NiB4 (R-3m)

The starting structure is a calculated one from the Alexandria database (agm002082263).

The geometry is from r2SCAN (our DFT code, 500 eV cutoff) under symmetry constraints. Values from the hybrid HSE06 (our DFT code), the machine-learned potential PET-OMat-S and LDA (our DFT code) follow a separate relaxation.

Computing times, on virtual CPUs of a shared AMD EPYC server
Method | k-points | One run
r2SCAN (our DFT code) | 14×14×14 | 36 s on 1 CPU
r2SCAN (VASP) | 14×14×14 | not given
LDA (our DFT code) | 14×14×14 | 24 s on 1 CPU
OFR2 (VASP) | 14×14×14 | not given
r2SCAN (our DFT code, second run) | 14×14×14 | 60 s on 1 CPU
HSE06 (our DFT code) | 11×11×11 | 38 s on 4 CPUs
PET-OMat-S | n/a | under 1 s on 1 CPU
PBEsol+DMFT (w2dynamics) | 18×18×18 | not given
One run is the wall time to compute the 5-atom cell from scratch, at fixed geometry with those k-points, plus any analysis of its bands, orbitals and charges, which differs between methods. DMFT's k-points and times are for primitive cells, which can have fewer atoms, and one run covers its bands and all the iterations of its loop.

The properties listed below are for a state with no moment on Ni. HSE06 tends to make a metal's bands too wide and its moments too large, so a GGA is often nearer to measurement. The density of states is a broadened average over interpolated bands, and can be 20% or more from the value at the Fermi level itself.

The crystal is trigonal (R-3m). Its primitive cell in extended XYZ format, in Å:
5
Lattice="-2.9028 0 0 -1.4514 2.5139 0 0 -1.6759 -4.9841" pbc="T T T"
B -1.451 0.838 -2.918
B -2.903 0 -2.067
B -1.451 0.838 -1.241
B -2.903 0 -3.743
Ni 0 0 0

Formation energy (eV/atom): r2SCAN gives −0.034, HSE06 gives −0.037, PET-OMat-S gives 0.007, LDA gives −0.068
Volume per atom (Å³): r2SCAN gives 7.27, HSE06 gives 7.19, PET-OMat-S gives 7.30, LDA gives 7.03
Bulk modulus (GPa): HSE06 gives 264, PET-OMat-S gives 241
Density of states at E_F (states/eV per atom): r2SCAN gives 0.16, HSE06 gives 0.10, LDA gives 0.17
Shear modulus (GPa): HSE06 gives 177, PET-OMat-S gives 154
Debye temperature from elasticity (K): HSE06 gives 1046, PET-OMat-S gives 980
Highest phonon at Γ (cm⁻¹): HSE06 gives 978, PET-OMat-S gives 915, LDA gives 972

It has no band gap in r2SCAN, and the states at the Fermi level are mainly B p and Ni d. It has none in HSE06 either. Dynamical mean-field theory (PBEsol+DMFT in w2dynamics; U = 8.5 eV and J = 0.93 eV on Ni d) describes the paramagnet at 600 K. Such results depend on U and J. The paramagnet is a Fermi liquid. It has a mass enhancement of 1.1 and no large unscreened d moment.

At 0 K, LDA finds no imaginary vibration at the zone centre.